Computed properties of Ni2Cu3Al3 (C2/m)

This crystal was built from Ag2Cu3Al3 (C2/m; itself made from AgCu3 by substitution) by replacing Ag by Ni.

How was it computed?
Structure relaxed by r2SCAN in the program VASP. Relaxed separately: the machine-learned potential PET-OMat-S.

Computing times, on virtual CPUs of a shared AMD EPYC server
Method | k-points | One run
r2SCAN (VASP) | 9×9×7 | 3.9 min on 8 CPUs
PET-OMat-S | n/a | under 1 s on 1 CPU
One run is the wall time to compute the 8-atom cell from scratch, at fixed geometry with those k-points, plus any analysis of its bands, orbitals and charges, which differs between methods.

The cell's proportions changed by 26% as it relaxed. The properties listed below are for a state with no moment on Ni. The density of states is a broadened average over interpolated bands, and can be 20% or more from the value at the Fermi level itself.

Where are the atoms?
The crystal is monoclinic (C2/m). Its primitive cell in POSCAR format:
Ni2Cu3Al3
1.0
4.2544 -1.97 0.3971
4.2544 1.97 0.3971
-2.7961 0 5.5709
Al Cu Ni
3 3 2
Direct
0.7532 0.7532 0.342
0.2468 0.2468 0.658
0.5 0.5 0.5
0.766 0.766 0.9026
0.234 0.234 0.0974
0.5 0.5 0
0.9759 0.9759 0.7151
0.0241 0.0241 0.2849

What does the calculation predict?
Property | Method and value
Formation energy (eV/atom) | r2SCAN gives −0.300, PET-OMat-S gives −0.291
Volume per atom (Å³) | r2SCAN gives 12.22, PET-OMat-S gives 12.58
Bulk modulus (GPa) | PET-OMat-S gives 119
Density of states at E_F (states/eV per atom) | r2SCAN gives 0.31

It has no band gap in r2SCAN, and the states at the Fermi level are mainly Ni d and Cu d. The force field EAM disagrees on the bulk modulus, giving 84 GPa.

What is known of its stability?
At 0 K, PET-OMat-S finds it unstable, with imaginary vibration in a supercell of 64 atoms (down to 28i cm⁻¹).